Relaxed structures: TaW3S6Te2

In TaW3S6Te2, one Te atom in 6 (9-fold site) was replaced by Sb or I. All runs used one cell of 36 atoms, in which the atoms and the lattice relaxed.

TaW3S6Te2 (P3m1), relaxed in r2SCAN+D3(BJ) (VASP):
{"group": "P3m1", "cell": {"a": 3.271, "c": 25.743}, "sites": [["S", "1a", 0, 0, 0.0465], ["S", "1a", 0, 0, 0.5721], ["S", "1a", 0, 0, 0.6908], ["S", "1c", "2/3", "1/3", 0.455], ["S", "1c", "2/3", "1/3", 0.81], ["S", "1c", "2/3", "1/3", 0.9286], ["Ta", "1a", 0, 0, 0.3965], ["Te", "1a", 0, 0, 0.1797], ["Te", "1c", "2/3", "1/3", 0.3154], ["W", "1a", 0, 0, 0.8693], ["W", "1c", "2/3", "1/3", 0.1047], ["W", "1c", "2/3", "1/3", 0.6314]]}

TaW3S6Te2 (P3m1), relaxed in PBE+D3(BJ) (GPAW):
{"group": "P3m1", "cell": {"a": 3.236, "c": 25.265}, "sites": [["S", "1a", 0, 0, 0.0451], ["S", "1a", 0, 0, 0.5704], ["S", "1a", 0, 0, 0.6928], ["S", "1c", "2/3", "1/3", 0.4574], ["S", "1c", "2/3", "1/3", 0.8084], ["S", "1c", "2/3", "1/3", 0.9308], ["Ta", "1a", 0, 0, 0.3959], ["Te", "1a", 0, 0, 0.1825], ["Te", "1c", "2/3", "1/3", 0.3104], ["W", "1a", 0, 0, 0.8696], ["W", "1c", "2/3", "1/3", 0.1052], ["W", "1c", "2/3", "1/3", 0.6316]]}

Sb substituting for Te (9-fold site) in TaW3S6Te2 (P3m1), 1 in 6, relaxed in r2SCAN+D3(BJ) (VASP):
{"group": "P31m", "cell": {"a": 5.614, "c": 26.021}, "sites": [["S", "1a", 0, 0, 0.4588], ["S", "1a", 0, 0, 0.8096], ["S", "1a", 0, 0, 0.9277], ["S", "2b", "1/3", "2/3", 0.4584], ["S", "2b", "1/3", "2/3", 0.8096], ["S", "2b", "1/3", "2/3", 0.9277], ["S", "3c", 0, 0.333, 0.0447], ["S", "3c", 0, 0.3333, 0.6917], ["S", "3c", 0, 0.3333, 0.5736], ["Sb", "1a", 0, 0, 0.3088], ["Ta", "3c", 0, 0.3299, 0.3993], ["Te", "2b", "1/3", "2/3", 0.3156], ["Te", "3c", 0, 0.3341, 0.1774], ["W", "1a", 0, 0, 0.1029], ["W", "1a", 0, 0, 0.6326], ["W", "2b", "1/3", "2/3", 0.1026], ["W", "2b", "1/3", "2/3", 0.6326], ["W", "3c", 0, "1/3", 0.8687]]}

Sb substituting for Te (9-fold site) in TaW3S6Te2 (P3m1), 1 in 6, relaxed in PBE+D3(BJ) (GPAW):
{"group": "P31m", "cell": {"a": 5.577, "c": 25.414}, "sites": [["S", "1a", 0, 0, 0.4596], ["S", "1a", 0, 0, 0.8081], ["S", "1a", 0, 0, 0.9303], ["S", "2b", "1/3", "2/3", 0.4592], ["S", "2b", "1/3", "2/3", 0.8082], ["S", "2b", "1/3", "2/3", 0.9303], ["S", "3c", 0, 0.6666, 0.5713], ["S", "3c", 0, 0.6667, 0.6934], ["S", "3c", 0, 0.6673, 0.044], ["Sb", "1a", 0, 0, 0.305], ["Ta", "3c", 0, 0.6695, 0.3976], ["Te", "2b", "1/3", "2/3", 0.3114], ["Te", "3c", 0, 0.6656, 0.1812], ["W", "1a", 0, 0, 0.1043], ["W", "1a", 0, 0, 0.6323], ["W", "2b", "1/3", "2/3", 0.1038], ["W", "2b", "1/3", "2/3", 0.6323], ["W", "3c", 0, 0.6667, 0.8692]]}

I substituting for Te (9-fold site) in TaW3S6Te2 (P3m1), 1 in 6, relaxed in r2SCAN+D3(BJ) (VASP):
{"group": "P31m", "cell": {"a": 5.691, "c": 25.663}, "sites": [["I", "1a", 0, 0, 0.3166], ["S", "1a", 0, 0, 0.4536], ["S", "1a", 0, 0, 0.8098], ["S", "1a", 0, 0, 0.9285], ["S", "2b", "1/3", "2/3", 0.4547], ["S", "2b", "1/3", "2/3", 0.8098], ["S", "2b", "1/3", "2/3", 0.9285], ["S", "3c", 0, 0.3332, 0.5717], ["S", "3c", 0, 0.3334, 0.6903], ["S", "3c", 0, 0.3336, 0.047], ["Ta", "3c", 0, 0.3381, 0.3959], ["Te", "2b", "1/3", "2/3", 0.317], ["Te", "3c", 0, 0.3331, 0.1801], ["W", "1a", 0, 0, 0.1051], ["W", "1a", 0, 0, 0.631], ["W", "2b", "1/3", "2/3", 0.1053], ["W", "2b", "1/3", "2/3", 0.631], ["W", "3c", 0, 0.3333, 0.8692]]}

I substituting for Te (9-fold site) in TaW3S6Te2 (P3m1), 1 in 6, relaxed in PBE+D3(BJ) (GPAW):
{"group": "P31m", "cell": {"a": 5.651, "c": 25.1}, "sites": [["I", "1a", 0, 0, 0.6876], ["S", "1a", 0, 0, 0.0692], ["S", "1a", 0, 0, 0.1917], ["S", "1a", 0, 0, 0.5451], ["S", "2b", "1/3", "2/3", 0.0692], ["S", "2b", "1/3", "2/3", 0.1917], ["S", "2b", "1/3", "2/3", 0.5442], ["S", "3c", 0, 0.6664, 0.9539], ["S", "3c", 0, 0.6666, 0.3079], ["S", "3c", 0, 0.6668, 0.4304], ["Ta", "3c", 0, 0.6626, 0.6053], ["Te", "2b", "1/3", "2/3", 0.6871], ["Te", "3c", 0, 0.6668, 0.8164], ["W", "1a", 0, 0, 0.3692], ["W", "1a", 0, 0, 0.894], ["W", "2b", "1/3", "2/3", 0.3692], ["W", "2b", "1/3", "2/3", 0.8937], ["W", "3c", 0, 0.6667, 0.1304]]}
